Relaxed structures: YZr2Zn

One point defect at a time was put into YZr2Zn: Zn vacancy; Y vacancy; Zr vacancy (next to 1 Y, 4 Zn and 8 Zr). The perfect cell has 32 atoms. Its lattice was held, and the atoms relaxed.

YZr2Zn (P4mm), relaxed in r2SCAN:
{"group": "P4mm", "cell": {"a": 3.331, "c": 8.322}, "sites": [["Y", "1a", 0, 0, 0.9928], ["Zn", "1b", 0.5, 0.5, 0.7551], ["Zr", "1a", 0, 0, 0.5554], ["Zr", "1b", 0.5, 0.5, 0.3036]]}

YZr2Zn (P4mm), relaxed in PBEsol:
{"group": "P4mm", "cell": {"a": 3.28, "c": 8.184}, "sites": [["Y", "1a", 0, 0, 0.9995], ["Zn", "1b", 0.5, 0.5, 0.7579], ["Zr", "1a", 0, 0, 0.5523], ["Zr", "1b", 0.5, 0.5, 0.2973]]}

A neutral Zn vacancy in YZr2Zn (P4mm), 32-atom cell, relaxed in r2SCAN:
{"group": "I4mm", "cell": {"a": 9.423, "c": 16.644}, "sites": [["Y", "8d", 0, 0.2478, 0.0065], ["Y", "8d", 0, 0.2533, 0.5026], ["Zn", "2a", 0, 0, 0.6192], ["Zn", "4b", 0, 0.5, 0.1261], ["Zn", "8c", 0.2467, 0.2467, 0.6227], ["Zr", "2a", 0, 0, 0.3512], ["Zr", "2a", 0, 0, 0.8505], ["Zr", "4b", 0, 0.5, 0.3451], ["Zr", "8c", 0.2487, 0.2487, 0.3471], ["Zr", "8d", 0, 0.2402, 0.2201], ["Zr", "8d", 0, 0.2469, 0.7229]]}

A neutral Zn vacancy in YZr2Zn (P4mm), 32-atom cell, relaxed in PBEsol:
{"group": "I4mm", "cell": {"a": 9.276, "c": 16.367}, "sites": [["Y", "8d", 0, 0.2476, 0.003], ["Y", "8d", 0, 0.2524, 0.4991], ["Zn", "2a", 0, 0, 0.6186], ["Zn", "4b", 0, 0.5, 0.1242], ["Zn", "8c", 0.2459, 0.2459, 0.621], ["Zr", "2a", 0, 0, 0.3537], ["Zr", "2a", 0, 0, 0.8535], ["Zr", "4b", 0, 0.5, 0.3489], ["Zr", "8c", 0.2494, 0.2494, 0.3507], ["Zr", "8d", 0, 0.2408, 0.2215], ["Zr", "8d", 0, 0.2477, 0.7244]]}

A neutral Y vacancy in YZr2Zn (P4mm), 32-atom cell, relaxed in r2SCAN:
{"group": "I4mm", "cell": {"a": 9.423, "c": 16.644}, "sites": [["Y", "2a", 0, 0, 0.492], ["Y", "4b", 0, 0.5, 0.0103], ["Y", "8c", 0.2293, 0.2293, 0.0054], ["Zn", "8d", 0, 0.2175, 0.1296], ["Zn", "8d", 0, 0.226, 0.6155], ["Zr", "2a", 0, 0, 0.244], ["Zr", "2a", 0, 0, 0.7299], ["Zr", "4b", 0, 0.5, 0.2115], ["Zr", "8c", 0.2466, 0.2466, 0.7218], ["Zr", "8d", 0, 0.2644, 0.8449], ["Zr", "8d", 0, 0.2699, 0.3483]]}

A neutral Y vacancy in YZr2Zn (P4mm), 32-atom cell, relaxed in PBEsol:
{"group": "I4mm", "cell": {"a": 9.276, "c": 16.367}, "sites": [["Y", "2a", 0, 0, 0.4888], ["Y", "4b", 0, 0.5, 0.009], ["Y", "8c", 0.2343, 0.2343, 0.0028], ["Zn", "8d", 0, 0.2189, 0.1257], ["Zn", "8d", 0, 0.2278, 0.6157], ["Zr", "2a", 0, 0, 0.2425], ["Zr", "2a", 0, 0, 0.7298], ["Zr", "4b", 0, 0.5, 0.2126], ["Zr", "8c", 0.2477, 0.2477, 0.7231], ["Zr", "8d", 0, 0.2655, 0.8467], ["Zr", "8d", 0, 0.2665, 0.3528]]}

A neutral Zr vacancy (next to 1 Y, 4 Zn and 8 Zr) in YZr2Zn (P4mm), 32-atom cell, relaxed in r2SCAN:
{"group": "I4mm", "cell": {"a": 9.423, "c": 16.644}, "sites": [["Y", "2a", 0, 0, 0.4976], ["Y", "2a", 0, 0, 0.9957], ["Y", "4b", 0, 0.5, 0.0073], ["Y", "8c", 0.2481, 0.2481, 0.0004], ["Zn", "8d", 0, 0.2093, 0.1325], ["Zn", "8d", 0, 0.226, 0.621], ["Zr", "2a", 0, 0, 0.7365], ["Zr", "4b", 0, 0.5, 0.2115], ["Zr", "8c", 0.2467, 0.2467, 0.7214], ["Zr", "8d", 0, 0.2662, 0.3473], ["Zr", "8d", 0, 0.2717, 0.8476]]}

A neutral Zr vacancy (next to 1 Y, 4 Zn and 8 Zr) in YZr2Zn (P4mm), 32-atom cell, relaxed in PBEsol:
{"group": "I4mm", "cell": {"a": 9.276, "c": 16.367}, "sites": [["Y", "2a", 0, 0, 0.4944], ["Y", "2a", 0, 0, 0.9929], ["Y", "4b", 0, 0.5, 0.0076], ["Y", "8c", 0.2476, 0.2476, 0.9992], ["Zn", "8d", 0, 0.2094, 0.1329], ["Zn", "8d", 0, 0.2266, 0.6194], ["Zr", "2a", 0, 0, 0.737], ["Zr", "4b", 0, 0.5, 0.2121], ["Zr", "8c", 0.2455, 0.2455, 0.7226], ["Zr", "8d", 0, 0.2625, 0.3473], ["Zr", "8d", 0, 0.2719, 0.8497]]}
